Relaxed structures: ZrN

In ZrN, one Zr atom in 16 was replaced by Ti or Hf. All runs used one cell of 32 atoms, in which the atoms and the lattice relaxed.

Ti substituting for Zr in ZrN (Fm-3m), 1 in 16, relaxed in PBE (Quantum ESPRESSO):
{"group": "Im-3m", "cell": {"a": 9.157}, "sites": [["N", "8c", 0.25, 0.25, 0.25], ["N", "12d", 0, 0.25, 0.5], ["N", "12e", 0, 0, 0.2453], ["Ti", "2a", 0, 0, 0], ["Zr", "6b", 0, 0, 0.5], ["Zr", "24h", 0, 0.2485, 0.2485]]}
